Relaxed structures: Cd2Zn3SeTe4

A uniaxial stress strained Cd2Zn3SeTe4 along [1-100]. Positive strain is tensile. Indices refer to the conventional cell of the ordered crystal (R3m). The atoms and the rest of the lattice relaxed, so that the only stress is the imposed one.

Cd2Zn3SeTe4 (R3m), -0.8% uniaxial strain along [1-100], relaxed in PBEsol (VASP):
{"group": "Cm", "cell": {"a": 7.474, "b": 4.364, "c": 18.022, "beta": 97.69}, "sites": [["Cd", "2a", 0.0998, 0, 0.3002], ["Cd", "2a", 0.4977, 0, 0.4956], ["Se", "2a", 0.4504, 0, 0.3488], ["Te", "2a", 0.0481, 0, 0.1428], ["Te", "2a", 0.1496, 0.5, 0.9481], ["Te", "2a", 0.2516, 0, 0.7533], ["Te", "2a", 0.3535, 0.5, 0.5593], ["Zn", "2a", 0.1981, 0.5, 0.0952], ["Zn", "2a", 0.2995, 0, 0.9005], ["Zn", "2a", 0.4016, 0.5, 0.7061]]}

Cd2Zn3SeTe4 (R3m), -1.6% uniaxial strain along [1-100], relaxed in PBEsol (VASP):
{"group": "Cm", "cell": {"a": 7.414, "b": 4.379, "c": 18.036, "beta": 97.35}, "sites": [["Cd", "2a", 0.0031, 0.5, 0.5045], ["Cd", "2a", 0.4004, 0.5, 0.7], ["Se", "2a", 0.0486, 0.5, 0.6511], ["Te", "2a", 0.1459, 0, 0.4405], ["Te", "2a", 0.2478, 0.5, 0.2465], ["Te", "2a", 0.3501, 0, 0.0518], ["Te", "2a", 0.4515, 0.5, 0.8571], ["Zn", "2a", 0.0988, 0, 0.294], ["Zn", "2a", 0.2012, 0.5, 0.0996], ["Zn", "2a", 0.3025, 0, 0.9049]]}

Cd2Zn3SeTe4 (R3m), -2.4% uniaxial strain along [1-100], relaxed in PBEsol (VASP):
{"group": "Cm", "cell": {"a": 7.353, "b": 4.394, "c": 18.049, "beta": 97.0}, "sites": [["Cd", "2a", 0.0038, 0.5, 0.5046], ["Cd", "2a", 0.4009, 0.5, 0.7002], ["Se", "2a", 0.0478, 0.5, 0.6509], ["Te", "2a", 0.1452, 0, 0.4403], ["Te", "2a", 0.2475, 0.5, 0.2463], ["Te", "2a", 0.3496, 0, 0.0517], ["Te", "2a", 0.4509, 0.5, 0.857], ["Zn", "2a", 0.0995, 0, 0.2941], ["Zn", "2a", 0.2018, 0.5, 0.0997], ["Zn", "2a", 0.3029, 0, 0.9051]]}

Cd2Zn3SeTe4 (R3m), -2.4% uniaxial strain along [1-100], other dimensions held, relaxed in PBEsol (VASP):
{"group": "Cm", "cell": {"a": 7.353, "b": 4.349, "c": 17.998, "beta": 97.83}, "sites": [["Cd", "2a", 0.0046, 0.5, 0.5048], ["Cd", "2a", 0.4012, 0.5, 0.7005], ["Se", "2a", 0.0479, 0.5, 0.651], ["Te", "2a", 0.1456, 0, 0.44], ["Te", "2a", 0.2483, 0.5, 0.2462], ["Te", "2a", 0.3492, 0, 0.0517], ["Te", "2a", 0.4495, 0.5, 0.8571], ["Zn", "2a", 0.1005, 0, 0.2939], ["Zn", "2a", 0.2015, 0.5, 0.0996], ["Zn", "2a", 0.3017, 0, 0.9051]]}
